Computed properties of Sn8Se5STe2 (F222)

This crystal was derived from Pb4Se3Te (Pmmm; itself made from PbSe by substitution) by rearranging the Se and Te atoms into a pattern of space group Fmmm, then replacing 16.7% of the Se by S in an ordered pattern, then replacing Pb by Sn.

Structure relaxed by r2SCAN in the program VASP. Relaxed separately: PBEsol (GPAW) and the machine-learned potential PET-MAD-S 1.6.

Computing times, on virtual CPUs of a shared Intel Xeon server
Method | k-points | One run
r2SCAN (VASP) | 5×5×5 | not given
r2SCAN (GPAW) | 5×5×5 | 65 min on 8 CPUs
PBEsol (GPAW) | 5×5×5 | 5.6 min on 8 CPUs
HSE06 (VASP) | 3×3×3 | not given
PET-MAD-S 1.6 | n/a | under 1 s on 1 CPU
One run is the wall time to compute the 16-atom cell from scratch, at fixed geometry with those k-points, plus any analysis of its bands, orbitals and charges, which differs between methods.

A machine-learned potential finds that this structure, once disturbed, distorts and gains at least 8 meV per atom. The formation energy's elemental references include the S8 molecule.

Method | Formation energy (eV/atom) | Volume per atom (Å³)
r2SCAN | −0.347 | 28.22
PBEsol | −0.382 | 27.06
PET-MAD-S 1.6 | −0.363 | 28.40

It has no band gap in r2SCAN.

At 0 K, PET-MAD-S 1.6 finds it unstable, with imaginary vibration at the zone centre (down to 86i cm⁻¹).

data_Sn8Se5STe2
_symmetry_space_group_name_H-M 'F222'
_symmetry_Int_Tables_number 22
_cell_length_a 8.569
_cell_length_b 12.175
_cell_length_c 17.308
_cell_angle_alpha 90
_cell_angle_beta 90
_cell_angle_gamma 90
loop_
_atom_site_label
_atom_site_fract_x
_atom_site_fract_y
_atom_site_fract_z
S1 0.25 0.25 0.75
Se1 0.25 0.25 0.25
Se2 0 0 0.3691
Te1 0 0 0.1205
Se3 0.25 0.25 0.0032
Sn1 0.25 0.0096 0.75
Sn2 0.0001 0.2432 0.6271
Sn3 0.2642 0 0